Relaxed structures: Pd2Pt6Si

A uniaxial stress strained Pd2Pt6Si along [010]. Positive strain is tensile. Indices refer to the conventional cell of the ordered crystal (Immm). On the tetragonal axes of the simpler crystal in which Pt and Pd aren't told apart, [010] is of the type <100>. The atoms and the rest of the lattice relaxed, so that the only stress is the imposed one.

Pd2Pt6Si (Immm), -0.5% uniaxial strain along [010], relaxed in r2SCAN (VASP):
{"group": "Immm", "cell": {"a": 3.917, "b": 8.198, "c": 8.331}, "sites": [["Pd", "4g", 0, 0.3283, 0], ["Pt", "4i", 0, 0, 0.3285], ["Pt", "8l", 0, 0.3375, 0.3384], ["Si", "2a", 0, 0, 0]]}

Pd2Pt6Si (Immm), -0.5% uniaxial strain along [010], relaxed in PBEsol (VASP):
{"group": "Immm", "cell": {"a": 3.891, "b": 8.148, "c": 8.268}, "sites": [["Pd", "4g", 0, 0.3287, 0], ["Pt", "4i", 0, 0, 0.3291], ["Pt", "8l", 0, 0.337, 0.3378], ["Si", "2a", 0, 0, 0]]}

Pd2Pt6Si (Immm), -1% uniaxial strain along [010], relaxed in r2SCAN (VASP):
{"group": "Immm", "cell": {"a": 3.933, "b": 8.157, "c": 8.328}, "sites": [["Pd", "4g", 0, 0.3278, 0], ["Pt", "4i", 0, 0, 0.3281], ["Pt", "8l", 0, 0.3372, 0.3383], ["Si", "2a", 0, 0, 0]]}

Pd2Pt6Si (Immm), -1% uniaxial strain along [010], relaxed in PBEsol (VASP):
{"group": "Immm", "cell": {"a": 3.905, "b": 8.107, "c": 8.268}, "sites": [["Pd", "4g", 0, 0.3283, 0], ["Pt", "4i", 0, 0, 0.3289], ["Pt", "8l", 0, 0.3368, 0.3377], ["Si", "2a", 0, 0, 0]]}

Pd2Pt6Si (Immm), -1.5% uniaxial strain along [010], relaxed in r2SCAN (VASP):
{"group": "Immm", "cell": {"a": 3.948, "b": 8.115, "c": 8.325}, "sites": [["Pd", "4g", 0, 0.3273, 0], ["Pt", "4i", 0, 0, 0.3277], ["Pt", "8l", 0, 0.337, 0.3381], ["Si", "2a", 0, 0, 0]]}

Pd2Pt6Si (Immm), -1.5% uniaxial strain along [010], relaxed in PBEsol (VASP):
{"group": "Immm", "cell": {"a": 3.92, "b": 8.066, "c": 8.267}, "sites": [["Pd", "4g", 0, 0.3278, 0], ["Pt", "4i", 0, 0, 0.3286], ["Pt", "8l", 0, 0.3366, 0.3376], ["Si", "2a", 0, 0, 0]]}

Pd2Pt6Si (Immm), -1.5% uniaxial strain along [010], other dimensions held, relaxed in r2SCAN (VASP):
{"group": "Immm", "cell": {"a": 3.901, "b": 8.115, "c": 8.334}, "sites": [["Pd", "4g", 0, 0.3281, 0], ["Pt", "4i", 0, 0, 0.3289], ["Pt", "8l", 0, 0.3372, 0.3384], ["Si", "2a", 0, 0, 0]]}

Pd2Pt6Si (Immm), -1.5% uniaxial strain along [010], other dimensions held, relaxed in PBEsol (VASP):
{"group": "Immm", "cell": {"a": 3.876, "b": 8.066, "c": 8.27}, "sites": [["Pd", "4g", 0, 0.3285, 0], ["Pt", "4i", 0, 0, 0.3295], ["Pt", "8l", 0, 0.3368, 0.3379], ["Si", "2a", 0, 0, 0]]}
